Relaxed structures: Sn4Ge7Si

One point defect at a time was put into Sn4Ge7Si: Sn-on-Ge antisite (site 1 of 7); Si-on-Ge antisite (site 7 of 7). The perfect cell has 36 atoms. Its lattice was held, and the atoms relaxed.

A neutral Sn-on-Ge antisite (site 1 of 7) in Sn4Ge7Si (P3m1), 36-atom cell, relaxed in LDA (GPAW):
{"group": "P31m", "cell": {"a": 7.159, "c": 20.681}, "sites": [["Ge", "1a", 0, 0, 0.3312], ["Ge", "1a", 0, 0, 0.5188], ["Ge", "1a", 0, 0, 0.6381], ["Ge", "2b", "1/3", "2/3", 0.3335], ["Ge", "2b", "1/3", "2/3", 0.5166], ["Ge", "2b", "1/3", "2/3", 0.6352], ["Ge", "2b", "1/3", "2/3", 0.8475], ["Ge", "3c", 0, 0.3321, 0.4813], ["Ge", "3c", 0, 0.3362, 0.672], ["Ge", "3c", 0, 0.3373, 0.0213], ["Si", "3c", 0, 0.332, 0.365], ["Sn", "1a", 0, 0, 0.2046], ["Sn", "1a", 0, 0, 0.8478], ["Sn", "1a", 0, 0, 0.9802], ["Sn", "2b", "1/3", "2/3", 0.2075], ["Sn", "2b", "1/3", "2/3", 0.9734], ["Sn", "3c", 0, 0.3368, 0.1461], ["Sn", "3c", 0, 0.3489, 0.7984]]}

A neutral Si-on-Ge antisite (site 7 of 7) in Sn4Ge7Si (P3m1), 36-atom cell, relaxed in LDA (GPAW):
{"group": "P31m", "cell": {"a": 7.159, "c": 20.681}, "sites": [["Ge", "1a", 0, 0, 0.4819], ["Ge", "1a", 0, 0, 0.6738], ["Ge", "2b", "1/3", "2/3", 0.019], ["Ge", "2b", "1/3", "2/3", 0.4815], ["Ge", "2b", "1/3", "2/3", 0.6745], ["Ge", "3c", 0, 0.6663, 0.6378], ["Ge", "3c", 0, 0.6664, 0.5184], ["Ge", "3c", 0, 0.6672, 0.3319], ["Ge", "3c", 0, 0.6676, 0.8475], ["Si", "1a", 0, 0, 0.0195], ["Si", "1a", 0, 0, 0.3653], ["Si", "2b", "1/3", "2/3", 0.3648], ["Sn", "1a", 0, 0, 0.1429], ["Sn", "1a", 0, 0, 0.8009], ["Sn", "2b", "1/3", "2/3", 0.1443], ["Sn", "2b", "1/3", "2/3", 0.8019], ["Sn", "3c", 0, 0.6678, 0.2052], ["Sn", "3c", 0, 0.6709, 0.9738]]}
